Crystal record: Ge5S2Se2Te (Cm)

The starting structure is that of GeSe (Fm-3m), with 1/5 of the Se replaced by Te and 2/5 of the Se replaced by S in one ordered arrangement.

Structure relaxed by PBEsol in our DFT code. Also run on that structure: the hybrid HSE06 (VASP) and the hybrid HISS+SOC (our DFT code). Relaxed separately: the machine-learned potential MACE-MPA-0.

Computing times, on virtual CPUs of a shared AMD EPYC server
Method | k-points | One run
PBEsol (our DFT code) | 7×7×7 | 3 min on 1 CPU
r2SCAN (GPAW) | 7×7×7 | not given
HSE06 (VASP) | 4×4×4 | not given
HISS+SOC (our DFT code) | 4×4×4 | 9.5 min on 8 CPUs
MACE-MPA-0 | n/a | under 1 s on 1 CPU
One run is the wall time to compute the 10-atom cell from scratch, at fixed geometry with those k-points, plus any analysis of its bands, orbitals and charges, which differs between methods. Semilocal runs correct the energies, forces and stresses of HISS+SOC (our DFT code) for a coarse k-mesh, and a single run's time leaves them out.

The formation energy's elemental references include the S8 molecule. HISS is a doubly range-separated hybrid on PBE, with exact exchange only at middle range.

The crystal is monoclinic, Cm (No. 8), with a = 13.413 Å, b = 3.919 Å, c = 9.542 Å, β = 119.3°. Its sites are S 2a (0.1847, 0, 0.296), 2a (0.9909, 0, 0.488); Ge 2a (0.0162, 0, 0.017), 2a (0.6061, 0, 0.389), 2a (0.2047, 0, 0.810), 2a (0.8129, 0, 0.217), 2a (0.4194, 0, 0.593); Se 2a (0.3829, 0, 0.097), 2a (0.5868, 0, 0.898); Te 2a (0.7953, 0, 0.695).

The polar vibrations of monochalcogenides of Ge, Sn or Pb are sensitive to the pseudopotential, the basis and, with a narrow gap or none, the k-mesh. Under one functional, two programs can differ on them by tens of cm⁻¹, and even on whether the cell is stable, so a difference between methods needn't come from the functional. At 0 K, PBEsol finds no imaginary vibration at the zone centre.

Property | Method and value
Band gap (eV) | PBEsol gives 0.04, HSE06 gives 0.38, HISS+SOC gives 0.53
Formation energy (eV/atom) | PBEsol gives −0.212, MACE-MPA-0 gives −0.180
Volume per atom (Å³) | PBEsol gives 21.86, MACE-MPA-0 gives 24.22
Bulk modulus (GPa) | PBEsol gives 45, MACE-MPA-0 gives 24
Harmonic-mean electron mass (m_e) | HISS+SOC gives 0.147
Harmonic-mean hole mass (m_e) | HISS+SOC gives 0.09
Shear modulus (GPa) | PBEsol gives 26, MACE-MPA-0 gives 13

The PBEsol gap is so narrow that the bands may be crossed or inverted.